Relaxed structures from a DFT study of interstitial Mg in Sc2O3 (Ia-3)

They can include metastable forms and reference structures, such as a clean host or a free molecule. Learned potentials proposed many of the starting structures, and made any amorphous part.

A periodic cell (MgO48Sc32, charge -4), relaxed in HSE06:
81
Lattice="0 0 -9.8336 0 9.8336 0 9.8336 0 0" pbc="T T T"
Sc 4.884 0.039 -9.816
Sc 2.457 7.729 -9.831
Sc 7.509 2.223 -9.652
Sc 9.709 4.793 -9.685
O 6.143 3.607 -9.005
O 3.373 1.34 -8.891
O 1.429 6.182 -8.85
O 8.392 8.518 -8.795
Mg 1.256 1.188 -8.626
O 9.065 1.214 -8.586
O 1.078 3.325 -8.564
O 1.285 9.021 -8.631
O 3.622 4.032 -8.5
O 5.862 6.289 -8.546
O 3.96 8.415 -8.471
O 6.197 0.971 -8.405
O 8.571 5.936 -8.44
Sc 4.863 2.452 -7.737
Sc 0.159 7.482 -7.633
Sc 7.133 4.79 -7.534
Sc 2.103 4.896 -7.359
Sc 7.739 9.828 -7.373
Sc 2.799 9.505 -7.117
Sc 9.542 2.68 -7.045
Sc 5.001 7.311 -7.001
O 1.308 1.058 -6.539
O 3.599 5.833 -6.328
O 6.242 8.909 -6.294
O 3.982 1.316 -6.182
O 5.811 3.5 -6.244
O 0.837 6.161 -6.215
O 8.847 8.443 -6.23
O 8.451 4.126 -6.101
O 8.424 1.349 -5.913
O 1.333 3.635 -5.846
O 6.291 6.218 -5.816
O 3.754 8.451 -5.667
Sc 0.141 9.746 -5.088
Sc 2.451 2.135 -4.976
Sc 2.312 7.122 -5.048
Sc 4.999 0.016 -4.87
Sc 7.346 2.824 -4.892
Sc 4.919 4.944 -4.936
Sc 7.393 7.747 -4.921
Sc 0.01 4.938 -4.832
O 6.33 1.312 -3.964
O 3.517 3.626 -4.032
O 8.412 6.24 -3.924
O 1.4 8.588 -3.9
O 0.995 1.411 -3.681
O 8.564 8.993 -3.7
O 8.89 3.509 -3.598
O 4.02 6.295 -3.621
O 5.905 8.44 -3.571
O 3.646 0.953 -3.517
O 6.203 3.982 -3.543
O 1.293 5.888 -3.537
Sc 4.968 2.425 -2.808
Sc 9.662 7.487 -2.718
Sc 2.121 0.01 -2.465
Sc 2.806 4.992 -2.545
Sc 7.748 4.908 -2.444
Sc 7.117 9.69 -2.327
Sc 0.01 2.456 -2.124
Sc 4.904 7.394 -2.103
O 8.52 1.048 -1.432
O 4.044 3.623 -1.381
O 1.321 3.969 -1.427
O 6.232 5.894 -1.429
O 3.608 8.931 -1.366
O 5.785 1.366 -1.272
O 8.976 6.126 -1.276
O 1.042 8.379 -1.333
O 8.44 3.603 -0.998
O 3.52 6.241 -0.965
O 1.371 1.3 -0.896
O 6.141 8.536 -0.818
Sc 9.524 9.518 -0.303
Sc 2.59 2.969 -0.163
Sc 7.513 7.102 -0.132
Sc 4.956 5.005 -0.004

A periodic cell (MgO48Sc32, charge +1, net moment 1 μB), relaxed in HSE06:
81
Lattice="0 0 -9.8336 0 9.8336 0 9.8336 0 0" pbc="T T T"
O 6.306 3.624 -8.901
O 1.395 6.177 -8.882
O 3.341 1.292 -8.847
O 8.368 8.477 -8.829
Mg 1.155 1.155 -8.685
O 8.954 1.333 -8.569
O 5.87 6.308 -8.555
O 0.993 3.341 -8.548
O 3.641 3.997 -8.497
O 8.563 5.818 -8.456
O 3.978 8.434 -8.518
O 1.271 8.954 -8.508
O 6.177 0.958 -8.445
Sc 4.903 2.469 -7.723
Sc 9.829 7.359 -7.728
Sc 2.118 4.904 -7.371
Sc 7.006 4.932 -7.398
Sc 7.725 9.831 -7.381
Sc 2.932 9.708 -7.259
Sc 4.951 7.34 -7.022
Sc 9.709 2.582 -6.908
O 1.293 0.993 -6.499
O 8.491 4.04 -6.258
O 3.618 5.832 -6.318
O 6.218 8.893 -6.307
O 3.996 1.343 -6.2
O 5.832 3.522 -6.223
O 0.939 6.306 -6.217
O 8.911 8.457 -6.231
O 8.434 1.322 -5.863
O 6.3 6.203 -5.869
O 1.343 3.641 -5.844
O 3.583 8.491 -5.801
Sc 9.83 9.831 -4.951
Sc 2.469 2.118 -4.938
Sc 7.34 2.819 -4.889
Sc 4.915 4.915 -4.925
Sc 9.823 4.959 -4.882
Sc 2.442 7.006 -4.908
Sc 7.38 7.733 -4.937
Sc 4.958 9.823 -4.882
O 6.307 1.286 -3.97
O 3.522 3.618 -4.009
O 8.42 6.219 -3.97
O 1.384 8.563 -4.022
O 0.958 1.396 -3.664
O 8.893 3.533 -3.623
O 3.971 6.301 -3.637
O 5.87 8.421 -3.621
O 8.541 8.938 -3.622
O 3.623 0.94 -3.535
O 6.203 3.971 -3.539
O 1.285 5.87 -3.533
Sc 4.932 2.442 -2.835
Sc 9.772 7.402 -2.822
Sc 7.733 4.902 -2.46
Sc 2.819 4.951 -2.5
Sc 2.112 9.83 -2.482
Sc 7.018 9.773 -2.438
Sc 9.832 2.459 -2.115
Sc 4.903 7.38 -2.107
O 8.477 1.011 -1.472
O 1.323 3.977 -1.406
O 6.219 5.87 -1.42
O 1.011 8.368 -1.363
O 3.609 8.911 -1.383
O 5.818 1.384 -1.278
O 4.04 3.582 -1.349
O 8.937 6.218 -1.299
O 1.333 1.271 -0.886
O 8.457 3.609 -0.929
O 3.533 6.217 -0.947
O 6.219 8.541 -0.903
Sc 9.502 9.502 -0.339
Sc 2.582 2.932 -0.131
Sc 7.402 7.018 -0.068
Sc 7.358 2.112 -0.011
Sc 9.831 4.89 -0.011
Sc 4.959 4.958 -0.017
Sc 2.459 7.725 -0.009
Sc 4.89 9.829 -0.009

A periodic cell (MgO48Sc32, charge +2), relaxed in DD-RSH-CAM:
81
Lattice="0 0 -9.8336 0 9.8336 0 9.8336 0 0" pbc="T T T"
O 6.301 3.613 -8.899
O 1.378 6.198 -8.888
O 8.403 8.482 -8.903
O 3.359 1.301 -8.847
Mg 1.226 1.226 -8.613
O 9.008 1.304 -8.567
O 6.199 0.951 -8.461
O 0.993 3.358 -8.537
O 3.632 3.994 -8.505
O 8.549 5.824 -8.454
O 5.867 6.288 -8.547
O 3.979 8.436 -8.525
O 1.273 9.007 -8.535
Sc 4.905 2.467 -7.725
Sc 9.827 7.353 -7.731
Sc 2.115 4.905 -7.372
Sc 7.002 4.914 -7.382
Sc 7.73 9.824 -7.378
Sc 2.944 9.708 -7.262
Sc 4.949 7.334 -7.019
Sc 9.709 2.577 -6.896
O 1.302 0.992 -6.481
O 8.488 4.022 -6.253
O 3.616 5.833 -6.316
O 6.224 8.885 -6.307
O 3.995 1.334 -6.208
O 5.833 3.523 -6.224
O 0.94 6.3 -6.226
O 8.901 8.461 -6.232
O 8.437 1.314 -5.861
O 6.296 6.203 -5.868
O 1.335 3.631 -5.846
O 3.587 8.488 -5.817
Sc 2.467 2.114 -4.935
Sc 7.335 2.821 -4.89
Sc 4.912 4.911 -4.928
Sc 9.823 4.942 -4.894
Sc 2.457 7.001 -4.925
Sc 7.374 7.72 -4.928
Sc 4.945 9.822 -4.897
Sc 9.822 9.82 -4.931
O 6.288 1.292 -3.973
O 3.523 3.615 -4.007
O 8.442 6.21 -3.975
O 1.386 8.548 -4.015
O 0.952 1.378 -3.642
O 8.886 3.531 -3.616
O 1.293 5.866 -3.551
O 3.972 6.296 -3.636
O 5.864 8.441 -3.629
O 8.542 8.899 -3.553
O 3.613 0.94 -3.54
O 6.203 3.971 -3.543
Sc 9.825 7.349 -2.86
Sc 4.914 2.457 -2.838
Sc 2.822 4.949 -2.505
Sc 7.721 4.911 -2.466
Sc 2.109 9.827 -2.486
Sc 6.979 9.824 -2.49
Sc 9.825 2.461 -2.11
Sc 4.912 7.373 -2.119
O 8.482 0.936 -1.437
O 4.023 3.586 -1.352
O 1.315 3.978 -1.403
O 6.211 5.863 -1.398
O 0.937 8.402 -1.357
O 3.607 8.9 -1.378
O 5.824 1.385 -1.291
O 8.9 6.285 -1.298
O 3.532 6.223 -0.954
O 8.462 3.606 -0.939
O 6.286 8.541 -0.94
O 1.305 1.272 -0.832
Sc 9.595 9.595 -0.245
Sc 2.578 2.944 -0.131
Sc 7.353 2.108 -0.013
Sc 4.942 4.944 -0.017
Sc 9.821 4.909 -0.018
Sc 7.35 6.979 -0.015
Sc 2.462 7.729 -0.015
Sc 4.91 9.822 -0.019

A periodic cell (MgO48Sc32), relaxed in DD-RSH-CAM:
81
Lattice="0 0 -9.8336 0 9.8336 0 9.8336 0 0" pbc="T T T"
Sc 0 4.879 -9.83
O 6.312 3.631 -8.891
O 1.406 6.182 -8.868
O 3.341 1.304 -8.831
O 8.384 8.495 -8.8
Mg 1.141 1.14 -8.699
O 8.956 1.349 -8.552
O 1.008 3.34 -8.534
O 3.65 4.006 -8.489
O 8.578 5.837 -8.46
O 5.858 6.303 -8.532
O 3.974 8.454 -8.497
O 1.287 8.955 -8.491
O 6.182 0.971 -8.436
Sc 4.917 2.483 -7.709
Sc 9.832 7.367 -7.721
Sc 7.736 0.008 -7.376
Sc 2.13 4.916 -7.356
Sc 7.021 4.958 -7.408
Sc 2.938 9.727 -7.247
Sc 4.956 7.345 -7.017
Sc 9.727 2.593 -6.902
O 1.305 1.008 -6.5
O 8.504 4.049 -6.252
O 3.618 5.842 -6.298
O 6.226 8.9 -6.293
O 4.006 1.351 -6.19
O 5.843 3.542 -6.221
O 0.949 6.312 -6.207
O 8.921 8.468 -6.242
O 8.456 1.341 -5.865
O 6.301 6.214 -5.866
O 1.352 3.649 -5.833
O 3.587 8.504 -5.791
Sc 0.011 0 -4.96
Sc 4.979 0 -4.856
Sc 2.483 2.129 -4.923
Sc 7.345 2.821 -4.884
Sc 4.923 4.923 -4.917
Sc 0.001 4.983 -4.861
Sc 2.433 7.021 -4.88
Sc 7.386 7.746 -4.937
O 6.303 1.306 -3.982
O 3.543 3.617 -3.997
O 8.421 6.238 -3.959
O 1.379 8.577 -4.002
O 0.972 1.406 -3.657
O 8.531 8.986 -3.708
O 8.901 3.546 -3.615
O 3.974 6.298 -3.625
O 5.881 8.421 -3.6
O 3.634 0.949 -3.528
O 6.214 3.973 -3.54
O 1.308 5.857 -3.537
Sc 4.96 2.432 -2.817
Sc 9.675 7.473 -2.749
Sc 7.747 4.901 -2.453
Sc 2.821 4.954 -2.494
Sc 2.12 9.832 -2.473
Sc 7.091 9.674 -2.366
Sc 0.007 2.464 -2.103
Sc 4.903 7.386 -2.093
O 8.496 1.038 -1.454
O 1.342 3.973 -1.383
O 6.24 5.88 -1.419
O 3.598 8.92 -1.373
O 5.838 1.377 -1.261
O 4.05 3.586 -1.334
O 8.987 6.131 -1.31
O 1.04 8.384 -1.345
O 1.349 1.286 -0.885
O 8.469 3.597 -0.919
O 3.547 6.225 -0.939
O 6.132 8.529 -0.853
Sc 9.48 9.478 -0.36
Sc 7.474 7.09 -0.165
Sc 2.593 2.936 -0.112
Sc 4.879 0.008 -0.005
Sc 7.368 2.119 -0.007
Sc 4.985 4.979 -0.005
Sc 2.464 7.735 0.001

A periodic cell (MgO48Sc32, charge -1, net moment 1 μB), relaxed in DD-RSH-CAM:
81
Lattice="0 0 -9.8336 0 9.8336 0 9.8336 0 0" pbc="T T T"
Sc 7.429 2.157 -9.756
Sc 9.79 4.827 -9.776
Sc 2.459 7.729 -9.831
O 6.207 3.621 -8.958
O 1.403 6.173 -8.855
O 3.355 1.296 -8.83
O 8.381 8.482 -8.801
Mg 1.164 1.139 -8.654
O 9.011 1.227 -8.592
O 1.048 3.322 -8.555
O 3.63 4.01 -8.489
O 8.581 5.878 -8.453
O 5.866 6.281 -8.538
O 3.982 8.441 -8.5
O 1.305 8.943 -8.492
O 6.195 0.972 -8.42
Sc 4.906 2.481 -7.725
Sc 0.002 7.367 -7.721
Sc 7.072 4.864 -7.462
Sc 2.133 4.913 -7.354
Sc 7.74 9.827 -7.381
Sc 2.953 9.711 -7.236
Sc 9.601 2.669 -7.001
Sc 4.984 7.321 -7.025
O 1.319 0.99 -6.502
O 3.625 5.841 -6.299
O 6.231 8.892 -6.288
O 4.004 1.346 -6.19
O 5.843 3.525 -6.235
O 0.957 6.325 -6.198
O 8.928 8.475 -6.238
O 8.481 4.125 -6.136
O 8.436 1.362 -5.897
O 1.329 3.659 -5.863
O 6.309 6.208 -5.858
O 3.604 8.493 -5.784
Sc 0.009 0.03 -4.976
Sc 2.457 2.14 -4.954
Sc 4.984 0.003 -4.855
Sc 7.352 2.833 -4.874
Sc 4.94 4.926 -4.928
Sc 2.437 7.026 -4.876
Sc 7.39 7.741 -4.936
Sc 0.008 4.978 -4.847
O 6.298 1.31 -3.981
O 3.534 3.62 -4.015
O 1.38 8.589 -4.01
O 8.43 6.254 -3.937
O 0.975 1.412 -3.659
O 8.531 9.006 -3.709
O 8.909 3.547 -3.594
O 3.982 6.3 -3.627
O 5.885 8.429 -3.594
O 3.627 0.95 -3.534
O 6.212 3.977 -3.539
O 1.317 5.873 -3.528
Sc 4.96 2.43 -2.812
Sc 9.662 7.484 -2.733
Sc 2.117 0 -2.476
Sc 2.813 4.953 -2.497
Sc 7.752 4.905 -2.448
Sc 7.099 9.686 -2.347
Sc 0.005 2.463 -2.104
Sc 4.904 7.387 -2.094
O 8.502 1.044 -1.449
O 4.032 3.594 -1.353
O 1.333 3.963 -1.39
O 6.234 5.886 -1.425
O 3.598 8.925 -1.371
O 5.83 1.378 -1.259
O 8.987 6.126 -1.293
O 1.039 8.39 -1.342
O 8.456 3.598 -0.95
O 3.533 6.234 -0.953
O 1.358 1.278 -0.873
O 6.133 8.529 -0.848
Sc 9.486 9.496 -0.339
Sc 7.48 7.09 -0.166
Sc 2.585 2.932 -0.121
Sc 4.895 0.019 -0.004
Sc 4.963 4.985 -0.009

A periodic cell (MgO48Sc32, charge -2), relaxed in DD-RSH-CAM:
81
Lattice="0 0 -9.8336 0 9.8336 0 9.8336 0 0" pbc="T T T"
Sc 7.423 2.153 -9.757
Sc 9.82 4.815 -9.772
Sc 4.957 5.001 -9.832
Sc 2.463 7.731 -9.828
O 6.218 3.631 -8.955
O 1.414 6.17 -8.856
O 3.333 1.281 -8.793
O 8.387 8.486 -8.795
Mg 1.164 1.187 -8.627
O 8.995 1.233 -8.574
O 1.04 3.308 -8.55
O 3.636 3.986 -8.51
O 8.592 5.873 -8.452
O 5.888 6.296 -8.531
O 3.979 8.435 -8.508
O 1.296 8.948 -8.483
O 6.187 0.983 -8.421
Sc 4.9 2.481 -7.726
Sc 0.01 7.365 -7.721
Sc 7.074 4.866 -7.459
Sc 7.735 0.001 -7.38
Sc 2.135 4.879 -7.379
Sc 2.947 9.7 -7.25
Sc 9.58 2.682 -6.993
Sc 4.98 7.314 -7.027
O 1.317 0.989 -6.49
O 3.623 5.819 -6.31
O 6.242 8.877 -6.306
O 4.013 1.344 -6.213
O 5.841 3.52 -6.232
O 0.958 6.319 -6.2
O 8.931 8.476 -6.239
O 8.469 4.132 -6.118
O 8.429 1.365 -5.885
O 1.321 3.653 -5.863
O 6.306 6.203 -5.851
O 3.61 8.475 -5.801
Sc 0.029 0.026 -4.965
Sc 2.456 2.118 -4.966
Sc 4.993 0 -4.88
Sc 4.938 4.912 -4.915
Sc 2.432 7.032 -4.876
Sc 7.393 7.736 -4.938
Sc 7.325 2.827 -4.845
Sc 0.014 4.978 -4.84
O 6.284 1.301 -3.967
O 3.515 3.603 -4.013
O 1.38 8.589 -4.015
O 8.435 6.259 -3.933
O 8.53 9.011 -3.713
O 3.617 0.879 -3.642
O 0.975 1.427 -3.646
O 8.897 3.551 -3.585
O 3.983 6.3 -3.632
O 5.893 8.419 -3.603
O 6.205 3.983 -3.532
O 1.315 5.882 -3.522
Sc 4.86 2.37 -2.762
Sc 9.677 7.503 -2.731
Sc 2.826 4.965 -2.496
Sc 2.158 0.091 -2.407
Sc 7.742 4.909 -2.444
Sc 7.098 9.685 -2.344
Sc 9.832 2.462 -2.101
Sc 4.908 7.395 -2.094
O 8.492 1.046 -1.452
O 4.104 3.708 -1.371
O 1.355 3.94 -1.408
O 6.247 5.91 -1.417
O 3.603 8.893 -1.382
O 5.883 1.389 -1.256
O 9.005 6.124 -1.292
O 1.047 8.395 -1.333
O 8.464 3.603 -0.943
O 3.531 6.255 -0.949
O 1.238 1.244 -0.816
O 6.127 8.546 -0.847
Sc 9.502 9.515 -0.332
Sc 2.653 2.84 -0.24
Sc 7.491 7.104 -0.174
Sc 4.844 0.076 -0.048

A periodic cell (MgO48Sc32, charge -3, net moment 1 μB), relaxed in DD-RSH-CAM:
81
Lattice="0 0 -9.8336 0 9.8336 0 9.8336 0 0" pbc="T T T"
Sc 4.884 0.039 -9.823
Sc 2.457 7.726 -9.832
Sc 9.723 4.783 -9.698
Sc 7.513 2.228 -9.649
O 6.135 3.6 -9.007
O 3.359 1.314 -8.85
O 1.418 6.181 -8.843
O 8.385 8.507 -8.791
Mg 1.235 1.162 -8.622
O 9.069 1.197 -8.581
O 1.081 3.308 -8.558
O 1.279 8.989 -8.602
O 3.617 4.018 -8.499
O 5.877 6.271 -8.542
O 3.96 8.418 -8.472
O 6.205 0.975 -8.414
O 8.584 5.949 -8.437
Sc 4.875 2.456 -7.735
Sc 0.083 7.422 -7.686
Sc 7.134 4.776 -7.538
Sc 7.743 0.004 -7.375
Sc 2.115 4.897 -7.362
Sc 9.538 2.694 -7.058
Sc 2.861 9.564 -7.15
Sc 5.013 7.306 -7.012
O 1.315 1.016 -6.514
O 3.608 5.838 -6.321
O 6.26 8.901 -6.289
O 3.988 1.316 -6.188
O 5.824 3.514 -6.249
O 0.887 6.221 -6.202
O 8.902 8.47 -6.232
O 8.459 4.135 -6.098
O 8.437 1.364 -5.902
O 1.328 3.639 -5.861
O 6.292 6.224 -5.818
O 3.735 8.461 -5.697
Sc 2.452 2.132 -4.975
Sc 2.381 7.074 -4.972
Sc 0.069 9.831 -5.025
Sc 5.005 0.016 -4.862
Sc 7.345 2.834 -4.886
Sc 4.932 4.94 -4.937
Sc 7.394 7.743 -4.927
Sc 0.014 4.952 -4.837
O 6.319 1.319 -3.969
O 3.523 3.621 -4.031
O 1.39 8.594 -3.966
O 8.43 6.255 -3.925
O 0.984 1.413 -3.669
O 8.548 9.015 -3.709
O 8.895 3.531 -3.594
O 3.986 6.304 -3.635
O 5.907 8.442 -3.574
O 3.634 0.952 -3.529
O 6.207 3.983 -3.546
O 1.308 5.892 -3.536
Sc 4.962 2.427 -2.809
Sc 9.654 7.489 -2.719
Sc 2.119 0.007 -2.472
Sc 2.805 4.974 -2.528
Sc 7.745 4.914 -2.447
Sc 7.104 9.692 -2.32
Sc 0.007 2.464 -2.115
Sc 4.899 7.393 -2.105
O 8.512 1.05 -1.429
O 4.029 3.616 -1.377
O 1.324 3.964 -1.41
O 6.228 5.899 -1.428
O 3.596 8.924 -1.365
O 5.779 1.348 -1.286
O 8.976 6.121 -1.277
O 1.043 8.384 -1.349
O 8.443 3.603 -1.003
O 3.52 6.243 -0.97
O 1.363 1.287 -0.89
O 6.124 8.525 -0.824
Sc 9.515 9.515 -0.313
Sc 7.5 7.104 -0.151
Sc 2.582 2.943 -0.15
Sc 4.946 5 -0.008

A periodic cell (MgO48Sc32, charge -4), relaxed in DD-RSH-CAM:
81
Lattice="0 0 -9.8336 0 9.8336 0 9.8336 0 0" pbc="T T T"
Sc 4.883 0.039 -9.816
Sc 2.458 7.731 -9.829
Sc 9.712 4.797 -9.69
Sc 7.518 2.233 -9.643
O 6.135 3.603 -9.007
O 3.38 1.348 -8.894
O 1.421 6.188 -8.844
O 8.395 8.516 -8.791
Mg 1.261 1.186 -8.629
O 9.077 1.203 -8.588
O 1.084 3.324 -8.564
O 1.287 9.031 -8.641
O 3.618 4.032 -8.502
O 8.565 5.936 -8.451
O 5.862 6.274 -8.534
O 3.951 8.423 -8.464
O 6.204 0.977 -8.413
Sc 4.864 2.451 -7.737
Sc 0.16 7.483 -7.626
Sc 7.141 4.78 -7.537
Sc 2.103 4.897 -7.359
Sc 7.738 9.83 -7.372
Sc 9.543 2.678 -7.052
Sc 2.788 9.497 -7.111
Sc 4.998 7.312 -7.001
O 1.312 1.061 -6.543
O 3.592 5.836 -6.319
O 6.246 8.909 -6.29
O 3.979 1.312 -6.187
O 5.816 3.508 -6.248
O 0.835 6.154 -6.218
O 8.843 8.45 -6.233
O 8.454 4.119 -6.097
O 8.431 1.353 -5.92
O 1.33 3.631 -5.85
O 6.281 6.227 -5.811
O 3.76 8.451 -5.669
Sc 2.308 7.13 -5.055
Sc 0.137 9.748 -5.084
Sc 2.452 2.135 -4.98
Sc 5 0.017 -4.869
Sc 7.347 2.822 -4.894
Sc 4.921 4.947 -4.933
Sc 7.391 7.745 -4.921
Sc 0.007 4.938 -4.833
O 6.319 1.319 -3.971
O 3.522 3.621 -4.03
O 8.42 6.245 -3.917
O 1.393 8.584 -3.897
O 1 1.406 -3.678
O 8.562 8.994 -3.709
O 8.889 3.515 -3.594
O 1.302 5.888 -3.552
O 4.026 6.285 -3.611
O 5.911 8.449 -3.565
O 3.641 0.954 -3.521
O 6.209 3.978 -3.548
Sc 4.967 2.426 -2.808
Sc 9.657 7.49 -2.711
Sc 2.121 0.007 -2.464
Sc 2.806 4.992 -2.546
Sc 7.745 4.908 -2.445
Sc 7.122 9.684 -2.321
Sc 0.008 2.456 -2.124
Sc 4.905 7.393 -2.102
O 8.518 1.05 -1.427
O 4.036 3.628 -1.384
O 1.325 3.965 -1.425
O 6.236 5.897 -1.419
O 3.602 8.927 -1.358
O 5.779 1.347 -1.286
O 8.977 6.118 -1.279
O 1.041 8.382 -1.333
O 8.446 3.6 -1.001
O 3.525 6.246 -0.964
O 1.367 1.303 -0.897
O 6.131 8.528 -0.816
Sc 9.523 9.518 -0.3
Sc 2.589 2.967 -0.159
Sc 7.514 7.107 -0.136
Sc 4.952 5.005 -0.003

A periodic cell (MgO48Sc32, charge +1, net moment 1 μB), relaxed in DD-RSH-CAM:
81
Lattice="0 0 -9.8336 0 9.8336 0 9.8336 0 0" pbc="T T T"
O 6.3 3.622 -8.899
O 1.388 6.18 -8.881
O 3.341 1.294 -8.846
O 8.375 8.475 -8.828
Mg 1.15 1.151 -8.689
O 8.958 1.329 -8.565
O 5.872 6.302 -8.552
O 6.18 0.959 -8.452
O 0.995 3.341 -8.545
O 3.637 3.996 -8.5
O 8.56 5.824 -8.461
O 3.977 8.443 -8.517
O 1.275 8.959 -8.512
Sc 4.906 2.471 -7.722
Sc 9.829 7.359 -7.725
Sc 2.119 4.906 -7.369
Sc 7.009 4.931 -7.398
Sc 7.726 9.83 -7.381
Sc 2.933 9.715 -7.263
Sc 4.949 7.341 -7.024
Sc 9.716 2.577 -6.908
O 1.295 0.994 -6.499
O 8.493 4.032 -6.256
O 3.615 5.836 -6.312
O 6.221 8.89 -6.302
O 3.995 1.34 -6.204
O 5.836 3.528 -6.225
O 0.941 6.3 -6.219
O 8.908 8.461 -6.234
O 8.443 1.324 -5.864
O 6.294 6.206 -5.872
O 1.34 3.638 -5.845
O 3.584 8.493 -5.808
Sc 2.471 2.119 -4.935
Sc 7.341 2.817 -4.891
Sc 4.913 4.913 -4.926
Sc 9.823 4.958 -4.882
Sc 2.442 7.009 -4.909
Sc 7.38 7.731 -4.936
Sc 4.958 9.824 -4.882
Sc 9.829 9.825 -4.95
O 6.301 1.289 -3.969
O 3.528 3.615 -4.005
O 8.427 6.221 -3.969
O 1.38 8.56 -4.016
O 0.959 1.389 -3.661
O 8.89 3.538 -3.62
O 3.968 6.294 -3.635
O 5.872 8.427 -3.62
O 8.539 8.933 -3.629
O 3.621 0.942 -3.541
O 6.205 3.968 -3.546
O 1.289 5.872 -3.539
Sc 4.931 2.442 -2.832
Sc 9.773 7.4 -2.818
Sc 2.817 4.949 -2.499
Sc 7.731 4.903 -2.46
Sc 2.115 9.83 -2.481
Sc 7.022 9.773 -2.44
Sc 9.83 2.459 -2.115
Sc 4.904 7.38 -2.109
O 8.476 1.013 -1.465
O 1.324 3.976 -1.397
O 6.221 5.871 -1.413
O 1.013 8.375 -1.365
O 3.606 8.908 -1.379
O 5.823 1.38 -1.28
O 4.032 3.584 -1.347
O 8.933 6.21 -1.302
O 3.538 6.22 -0.95
O 1.328 1.276 -0.882
O 8.462 3.606 -0.932
O 6.211 8.539 -0.907
Sc 9.5 9.5 -0.34
Sc 2.578 2.933 -0.124
Sc 7.4 7.022 -0.068
Sc 7.359 2.115 -0.011
Sc 9.825 4.891 -0.012
Sc 4.958 4.958 -0.017
Sc 2.459 7.725 -0.01
Sc 4.891 9.829 -0.015

A periodic cell (MgO48Sc32, charge -1, net moment 1 μB), relaxed in HSE06:
81
Lattice="0 0 -9.8336 0 9.8336 0 9.8336 0 0" pbc="T T T"
Sc 7.427 2.148 -9.759
Sc 9.799 4.831 -9.773
Sc 2.464 7.732 -9.826
O 6.218 3.62 -8.96
O 1.414 6.171 -8.86
O 3.355 1.299 -8.826
O 8.375 8.482 -8.799
Mg 1.169 1.142 -8.649
O 9.006 1.238 -8.592
O 1.043 3.32 -8.559
O 3.632 4.011 -8.487
O 5.866 6.294 -8.541
O 3.988 8.438 -8.501
O 1.297 8.941 -8.491
O 6.191 0.972 -8.413
O 8.582 5.872 -8.446
Sc 4.902 2.481 -7.725
Sc 0.01 7.362 -7.723
Sc 7.061 4.868 -7.463
Sc 7.736 -0.001 -7.378
Sc 2.129 4.909 -7.355
Sc 2.948 9.706 -7.233
Sc 9.601 2.674 -6.999
Sc 4.98 7.32 -7.02
O 1.315 0.994 -6.502
O 3.624 5.835 -6.306
O 6.228 8.895 -6.295
O 4.01 1.347 -6.189
O 5.842 3.519 -6.233
O 0.956 6.328 -6.195
O 8.928 8.471 -6.238
O 8.477 4.131 -6.14
O 8.434 1.36 -5.892
O 1.333 3.658 -5.855
O 6.313 6.205 -5.854
O 3.6 8.493 -5.775
Sc 0.018 0.028 -4.979
Sc 2.461 2.132 -4.956
Sc 4.985 0.003 -4.851
Sc 7.347 2.831 -4.873
Sc 4.936 4.924 -4.928
Sc 2.437 7.02 -4.875
Sc 7.387 7.742 -4.941
Sc 0.014 4.981 -4.845
O 6.311 1.305 -3.981
O 3.528 3.62 -4.018
O 1.388 8.59 -4.011
O 8.42 6.251 -3.941
O 0.971 1.42 -3.664
O 8.53 9.011 -3.7
O 8.907 3.544 -3.598
O 3.987 6.304 -3.629
O 5.883 8.417 -3.596
O 3.63 0.945 -3.527
O 6.211 3.98 -3.533
O 1.314 5.874 -3.515
Sc 4.959 2.426 -2.818
Sc 9.667 7.486 -2.748
Sc 2.113 0.005 -2.476
Sc 2.819 4.951 -2.498
Sc 7.751 4.907 -2.446
Sc 7.082 9.686 -2.348
Sc 0.011 2.464 -2.107
Sc 4.897 7.391 -2.091
O 8.502 1.04 -1.461
O 4.044 3.592 -1.354
O 1.329 3.97 -1.398
O 6.231 5.889 -1.431
O 3.599 8.929 -1.377
O 5.827 1.385 -1.26
O 8.994 6.139 -1.294
O 1.037 8.379 -1.342
O 3.527 6.231 -0.951
O 1.354 1.274 -0.875
O 8.454 3.602 -0.946
O 6.144 8.528 -0.84
Sc 9.489 9.496 -0.339
Sc 7.483 7.08 -0.163
Sc 2.587 2.929 -0.131
Sc 4.89 0.026 -0.005
Sc 4.964 4.988 -0.006
